Relaxed structures: C17H15NO4

Biaxial strain was applied to C17H15NO4 in the (001) plane. Positive strain is tensile. The atoms and the rest of the lattice relaxed, so that the only stress is the imposed one.

C17H15NO4 (P1), -2% biaxial strain in the (001) plane, relaxed in rVV10 (doubtful: the result may have an error that comes from the set-up or the analysis):
37
Lattice="0.1504 -6.0024 -0.0195 7.4231 0.0015 -0.0219 2.7035 -0.3167 7.6015" pbc="T T T"
C 7.576 -5.392 0.131
C 3.247 -3.951 0.323
C 0.742 -4.142 0.399
H 3.295 -5.023 0.57
H 5.93 -0.835 0.742
C 6.541 -5.874 0.925
C 7.668 -3.349 1.432
H 3.874 -2.454 1.396
O 3.272 -3.221 1.543
H 0.67 -2.368 1.643
C 6.097 -5.077 1.983
C 6.64 -3.814 2.244
O 4.216 -0.569 2.486
N 5.042 -5.589 2.851
H 6.247 -3.218 3.064
H 1.586 -0.949 3.192
H 2.503 -4.598 3.445
C 8.554 -0.315 3.933
O 4.863 -5.032 3.95
C 1.737 -5.002 4.103
H 4.097 -2.922 4.633
H 7.182 -1.835 4.642
C 7.542 -0.814 4.76
C 8.629 -4.207 5.093
H 4.133 -1.145 5.156
H 9.003 -3.198 5.261
C 4.226 -2.195 5.436
C 7.149 -6.017 5.746
C 7.618 -4.706 5.939
H 4.633 -4.655 6.24
H 6.236 -0.438 6.416
C 4.489 -2.578 6.69
H 3.04 -0.306 6.928
C 4.609 -4.014 7.132
C 7.15 -3.856 7.054
O 7.698 -2.781 7.326
H 4.614 -1.828 7.477

C17H15NO4 (P1), -2% biaxial strain in the (001) plane, relaxed in r2SCAN+D3(BJ):
37
Lattice="0.1494 -6.0343 -0.0275 7.393 0.002 -0.0227 2.6916 -0.308 7.5884" pbc="T T T"
C 7.556 -5.415 0.112
C 3.229 -3.967 0.321
C 0.74 -4.17 0.382
H 3.28 -5.031 0.57
H 5.92 -0.822 0.721
C 6.524 -5.899 0.897
C 7.635 -3.386 1.408
H 3.85 -2.477 1.356
O 3.254 -3.23 1.515
H 0.661 -2.411 1.622
C 6.078 -5.11 1.948
C 6.613 -3.854 2.212
O 4.227 -0.561 2.454
N 5.03 -5.622 2.807
H 6.217 -3.267 3.028
H 1.568 -0.918 3.227
H 2.477 -4.615 3.46
O 4.848 -5.072 3.886
C 8.51 -0.286 3.961
C 1.715 -5.012 4.115
H 4.097 -2.942 4.636
H 7.151 -1.798 4.673
C 7.505 -0.782 4.784
C 8.577 -4.217 5.092
H 4.143 -1.175 5.156
H 8.943 -3.212 5.256
C 4.227 -2.219 5.433
C 7.111 -6.017 5.751
C 7.573 -4.712 5.933
H 4.62 -4.664 6.226
H 6.205 -0.402 6.425
C 4.475 -2.601 6.681
H 3.044 -0.282 6.911
C 7.107 -3.864 7.039
C 4.591 -4.031 7.115
O 7.639 -2.794 7.299
H 4.602 -1.859 7.465

C17H15NO4 (P1), -1% biaxial strain in the (001) plane, relaxed in rVV10 (doubtful: the result may have an error that comes from the set-up or the analysis):
37
Lattice="0.152 -6.0636 -0.0133 7.4989 0.0016 -0.0152 2.7376 -0.3275 7.4831" pbc="T T T"
C 7.682 -5.44 0.124
C 3.263 -3.971 0.344
C 0.759 -4.186 0.395
H 3.313 -5.041 0.6
H 6.034 -0.838 0.7
C 6.637 -5.935 0.897
C 7.738 -3.397 1.426
H 3.888 -2.465 1.403
O 3.282 -3.228 1.557
H 8.153 -2.412 1.625
C 6.171 -5.142 1.949
C 6.703 -3.875 2.221
O 4.278 -0.572 2.41
N 5.098 -5.653 2.795
H 6.293 -3.284 3.037
H 1.626 -0.97 3.154
H 2.544 -4.677 3.405
O 4.901 -5.102 3.895
C 8.657 -0.326 3.887
C 1.764 -5.074 4.05
H 4.146 -2.959 4.531
H 7.274 -1.838 4.589
C 7.631 -0.816 4.702
C 8.714 -4.265 5.026
H 4.176 -1.182 5.058
H 9.085 -3.254 5.189
C 4.273 -2.233 5.336
C 7.223 -6.068 5.675
C 7.69 -4.756 5.862
H 4.701 -4.694 6.133
H 6.297 -0.421 6.329
C 4.534 -2.614 6.59
H 3.123 -0.3 6.795
C 4.664 -4.053 7.024
C 7.209 -3.897 6.964
O 7.753 -2.817 7.228
H 4.655 -1.863 7.377

C17H15NO4 (P1), -1% biaxial strain in the (001) plane, relaxed in r2SCAN+D3(BJ):
37
Lattice="0.151 -6.0959 -0.0204 7.4685 0.002 -0.0156 2.7261 -0.3203 7.4747" pbc="T T T"
C 0.194 -5.467 0.124
C 3.247 -3.986 0.344
C 0.756 -4.214 0.381
H 3.297 -5.048 0.602
H 6.023 -0.822 0.68
C 6.621 -5.958 0.873
C 7.703 -3.437 1.408
H 3.862 -2.486 1.366
O 3.264 -3.238 1.531
H 8.112 -2.457 1.608
C 6.151 -5.173 1.918
C 6.673 -3.915 2.195
O 4.291 -0.566 2.381
N 5.091 -5.693 2.758
H 6.261 -3.333 3.007
H 1.607 -0.935 3.188
H 2.515 -4.69 3.419
O 4.89 -5.148 3.837
C 8.613 -0.295 3.915
C 1.741 -5.081 4.063
H 4.146 -2.984 4.536
H 7.243 -1.801 4.62
C 7.594 -0.783 4.726
C 8.661 -4.275 5.03
H 4.187 -1.218 5.057
H 9.024 -3.268 5.189
C 4.274 -2.261 5.333
C 7.185 -6.07 5.683
C 7.645 -4.763 5.86
H 4.69 -4.703 6.124
H 6.266 -0.387 6.342
C 4.524 -2.642 6.581
H 3.279 -6.374 6.764
C 4.647 -4.073 7.014
C 7.165 -3.902 6.952
O 7.692 -2.829 7.207
H 4.647 -1.9 7.366

C17H15NO4 (P1), +1% biaxial strain in the (001) plane, relaxed in rVV10 (doubtful: the result may have an error that comes from the set-up or the analysis):
37
Lattice="0.155 -6.1861 -0.0001 7.6504 0.0016 0.0075 2.8155 -0.35 7.2752" pbc="T T T"
C 0.252 -5.54 0.119
C 0.793 -4.271 0.394
C 3.304 -4.01 0.398
H 6.241 -0.83 0.626
H 3.351 -5.075 0.673
C 6.831 -6.046 0.856
C 7.878 -3.498 1.435
H 3.908 -2.477 1.428
O 3.309 -3.242 1.597
H 8.27 -2.506 1.65
C 6.316 -5.262 1.894
C 6.823 -3.992 2.194
O 4.369 -0.538 2.229
N 5.211 -5.785 2.691
H 6.378 -3.41 2.998
H 1.693 -1.003 3.086
H 2.613 -4.828 3.328
O 4.995 -5.273 3.806
C 8.859 -0.344 3.818
C 1.813 -5.212 3.957
H 4.244 -3.054 4.352
H 7.459 -1.845 4.515
C 7.811 -0.819 4.615
C 8.888 -4.383 4.925
H 4.28 -1.275 4.871
H 9.254 -3.368 5.073
C 4.38 -2.324 5.152
C 7.381 -6.175 5.573
C 7.843 -4.857 5.745
H 4.859 -4.772 5.958
H 6.438 -0.394 6.205
C 4.652 -2.7 6.407
H 3.467 -6.477 6.57
C 4.792 -4.136 6.849
C 7.338 -3.971 6.816
O 7.874 -2.885 7.069
H 4.776 -1.945 7.19

C17H15NO4 (P1), +1% biaxial strain in the (001) plane, relaxed in r2SCAN+D3(BJ):
37
Lattice="0.154 -6.219 -0.013 7.6194 0.0021 0.0052 2.8019 -0.3367 7.2618" pbc="T T T"
C 0.263 -5.566 0.097
C 0.791 -4.301 0.372
C 3.282 -4.023 0.39
H 6.241 -0.824 0.612
H 3.332 -5.08 0.67
C 6.822 -6.076 0.828
C 7.844 -3.536 1.404
H 3.885 -2.503 1.385
O 3.281 -3.248 1.56
H 8.23 -2.55 1.619
C 6.305 -5.3 1.858
C 6.798 -4.036 2.157
O 4.431 -0.579 2.238
N 5.216 -5.831 2.654
H 6.352 -3.464 2.958
H 1.673 -0.961 3.12
H 2.586 -4.835 3.342
O 4.971 -5.294 3.729
C 8.81 -0.305 3.843
C 1.789 -5.213 3.966
H 4.24 -3.068 4.348
H 7.418 -1.796 4.536
C 7.767 -0.776 4.633
C 8.832 -4.386 4.92
H 4.277 -1.3 4.866
H 9.192 -3.376 5.068
C 4.372 -2.343 5.143
C 7.336 -6.168 5.567
C 7.792 -4.856 5.732
H 4.843 -4.776 5.934
H 6.395 -0.349 6.205
C 4.63 -2.72 6.391
H 3.466 -6.481 6.538
C 4.77 -4.15 6.823
C 7.289 -3.971 6.795
O 7.811 -2.892 7.037
H 4.752 -1.975 7.173

C17H15NO4 (P1), +2% biaxial strain in the (001) plane, relaxed in rVV10 (doubtful: the result may have an error that comes from the set-up or the analysis):
37
Lattice="0.1566 -6.2473 0.0008 7.7261 0.0016 0.0223 2.8573 -0.3543 7.1806" pbc="T T T"
C 0.287 -5.587 0.103
C 0.812 -4.313 0.388
C 3.323 -4.027 0.421
H 6.35 -0.828 0.597
H 3.368 -5.089 0.709
C 6.933 -6.102 0.836
C 7.951 -3.546 1.435
H 3.923 -2.485 1.437
O 3.318 -3.245 1.611
H 8.332 -2.552 1.658
C 6.394 -5.323 1.866
C 6.888 -4.051 2.177
O 4.441 -0.54 2.158
N 5.275 -5.851 2.639
H 6.426 -3.474 2.975
H 1.72 -1.015 3.06
H 2.649 -4.902 3.296
O 5.036 -5.345 3.753
C 8.955 -0.349 3.796
C 1.837 -5.279 3.914
H 4.294 -3.094 4.266
H 7.543 -1.84 4.488
C 7.896 -0.814 4.584
H 4.326 -1.315 4.783
C 8.977 -4.438 4.881
H 9.343 -3.422 5.024
C 4.433 -2.363 5.064
C 7.457 -6.22 5.528
C 7.922 -4.901 5.694
H 4.943 -4.804 5.874
H 6.504 -0.371 6.153
C 4.71 -2.735 6.32
H 3.564 -6.524 6.466
C 4.859 -4.17 6.765
C 7.407 -4.002 6.75
O 7.942 -2.915 6.998
H 4.834 -1.978 7.102

C17H15NO4 (P1), +2% biaxial strain in the (001) plane, relaxed in r2SCAN+D3(BJ):
37
Lattice="0.1555 -6.2806 -0.0131 7.6948 0.0022 0.0218 2.8453 -0.3401 7.1722" pbc="T T T"
C 0.296 -5.613 0.081
C 0.811 -4.344 0.366
C 3.301 -4.042 0.412
H 6.346 -0.819 0.585
H 3.35 -5.095 0.705
C 6.922 -6.132 0.809
C 7.921 -3.587 1.409
H 3.9 -2.513 1.394
O 3.292 -3.253 1.573
H 8.297 -2.6 1.634
C 6.384 -5.362 1.834
C 6.867 -4.096 2.145
O 4.505 -0.58 2.173
N 5.282 -5.897 2.607
H 6.406 -3.529 2.942
H 1.699 -0.969 3.093
H 2.622 -4.906 3.311
O 5.015 -5.365 3.679
C 8.906 -0.306 3.822
C 1.814 -5.277 3.925
H 4.29 -3.11 4.269
H 7.502 -1.787 4.51
C 7.852 -0.768 4.604
H 4.321 -1.34 4.783
C 8.922 -4.44 4.88
H 9.282 -3.429 5.023
C 4.424 -2.382 5.062
C 7.413 -6.212 5.523
C 7.872 -4.901 5.684
H 4.927 -4.808 5.855
H 6.462 -0.324 6.155
C 4.691 -2.754 6.31
H 3.561 -6.526 6.437
C 4.838 -4.183 6.743
C 7.359 -4.004 6.733
O 7.881 -2.923 6.969
H 4.812 -2.007 7.09

C17H15NO4 (P1), +2% biaxial strain in the (001) plane, other dimensions held, relaxed in rVV10 (doubtful: the result may have an error that comes from the set-up or the analysis):
37
Lattice="0.1566 -6.2473 -0.0028 7.7261 0.0016 0.0011 2.8372 -0.3505 7.3763" pbc="T T T"
C 0.255 -5.595 0.107
C 0.805 -4.33 0.384
C 3.32 -4.054 0.383
H 6.314 -0.82 0.612
H 3.376 -5.119 0.658
C 6.911 -6.099 0.842
C 7.973 -3.56 1.425
H 3.923 -2.525 1.416
O 3.319 -3.288 1.582
H 8.373 -2.572 1.646
C 6.4 -5.317 1.884
C 6.917 -4.052 2.186
O 4.459 -0.541 2.236
N 5.292 -5.838 2.686
H 6.481 -3.471 2.996
H 1.696 -0.954 3.183
H 2.615 -4.843 3.443
O 5.067 -5.313 3.794
C 8.933 -0.301 3.911
C 1.809 -5.229 4.064
H 4.326 -3.108 4.426
H 7.535 -1.812 4.593
C 7.882 -0.785 4.7
H 4.336 -1.329 4.949
C 8.947 -4.407 5.025
H 9.308 -3.391 5.181
C 4.436 -2.379 5.23
C 7.443 -6.209 5.655
C 7.897 -4.888 5.835
H 4.894 -4.828 6.042
H 6.496 -0.373 6.282
C 4.679 -2.755 6.491
H 3.487 -6.534 6.656
C 4.825 -4.192 6.936
C 7.378 -4.006 6.906
O 7.907 -2.919 7.164
H 4.78 -2.001 7.278

C17H15NO4 (P1), +2% biaxial strain in the (001) plane, other dimensions held, relaxed in r2SCAN+D3(BJ):
37
Lattice="0.1556 -6.2806 -0.0166 7.6948 0.0021 -0.0043 2.8205 -0.336 7.3684" pbc="T T T"
C 0.271 -5.623 0.083
C 0.805 -4.36 0.359
C 3.298 -4.065 0.371
H 6.319 -0.816 0.598
H 3.359 -5.121 0.653
C 6.906 -6.132 0.81
C 7.94 -3.6 1.388
H 3.9 -2.548 1.368
O 3.291 -3.289 1.54
H 8.333 -2.618 1.608
C 6.395 -5.359 1.846
C 6.894 -4.097 2.143
O 4.542 -0.597 2.253
N 5.305 -5.889 2.647
H 6.457 -3.525 2.949
H 1.667 -0.913 3.226
H 2.586 -4.854 3.468
O 5.041 -5.329 3.707
C 8.876 -0.262 3.942
C 1.781 -5.233 4.082
H 4.315 -3.119 4.424
H 7.481 -1.759 4.617
C 7.827 -0.739 4.723
H 4.323 -1.352 4.949
C 8.89 -4.411 5.025
H 9.246 -3.401 5.181
C 4.42 -2.395 5.225
C 7.389 -6.197 5.652
C 7.842 -4.885 5.825
H 4.874 -4.831 6.021
H 6.443 -0.321 6.285
C 4.654 -2.773 6.477
H 3.486 -6.538 6.628
C 4.799 -4.203 6.911
C 7.326 -4.003 6.886
O 7.841 -2.923 7.135
H 4.753 -2.028 7.263
